Relaxed structures: Mn3Co

In Mn3Co, every Mn atom was replaced by V, Fe, Pd or Re. Each began in the structure of Mn3Co, and the atoms and the lattice relaxed within its symmetry.

Mn3Co (P63/mmc), relaxed in r2SCAN (VASP):
{"group": "P6_3/mmc", "cell": {"a": 4.92, "c": 3.907}, "sites": [["Co", "2c", "1/3", "2/3", 0.25], ["Mn", "6h", 0.1622, 0.3243, 0.75]]}

Mn3Co (P63/mmc), relaxed in PBEsol (GPAW):
{"group": "P6_3/mmc", "cell": {"a": 4.918, "c": 3.908}, "sites": [["Co", "2c", "1/3", "2/3", 0.25], ["Mn", "6h", 0.1627, 0.3254, 0.75]]}

V3Co (P63/mmc), unstable to distortion according to a learned potential, relaxed in PBEsol (GPAW):
{"group": "P6_3/mmc", "cell": {"a": 5.085, "c": 4.432}, "sites": [["Co", "2c", "1/3", "2/3", 0.25], ["V", "6h", 0.1719, 0.3437, 0.75]]}

Pd3Co (P63/mmc), spin-polarized, relaxed in r2SCAN (VASP):
{"group": "P6_3/mmc", "cell": {"a": 5.426, "c": 4.461}, "sites": [["Co", "2c", "1/3", "2/3", 0.25], ["Pd", "6h", 0.1693, 0.3385, 0.75]]}

Pd3Co (P63/mmc), spin-polarized, relaxed in PBEsol (GPAW):
{"group": "P6_3/mmc", "cell": {"a": 5.395, "c": 4.385}, "sites": [["Co", "2c", "1/3", "2/3", 0.25], ["Pd", "6h", 0.1696, 0.3392, 0.75]]}

Re3Co (P63/mmc), relaxed in r2SCAN (VASP):
{"group": "P6_3/mmc", "cell": {"a": 5.375, "c": 4.319}, "sites": [["Co", "2c", "1/3", "2/3", 0.25], ["Re", "6h", 0.1666, 0.3332, 0.75]]}

Re3Co (P63/mmc), relaxed in PBEsol (GPAW):
{"group": "P6_3/mmc", "cell": {"a": 5.361, "c": 4.306}, "sites": [["Co", "2c", "1/3", "2/3", 0.25], ["Re", "6h", 0.1667, 0.3333, 0.75]]}

Re3Co (P63/mmc), held on the lattice of Mn3Co, relaxed in r2SCAN (VASP):
{"group": "P6_3/mmc", "cell": {"a": 4.92, "c": 3.907}, "sites": [["Co", "2c", "1/3", "2/3", 0.25], ["Re", "6h", 0.1687, 0.3375, 0.75]]}

Re3Co (P63/mmc), held on the lattice of Mn3Co, relaxed in PBEsol (GPAW):
{"group": "P6_3/mmc", "cell": {"a": 4.918, "c": 3.907}, "sites": [["Co", "2c", "1/3", "2/3", 0.25], ["Re", "6h", 0.1687, 0.3373, 0.75]]}
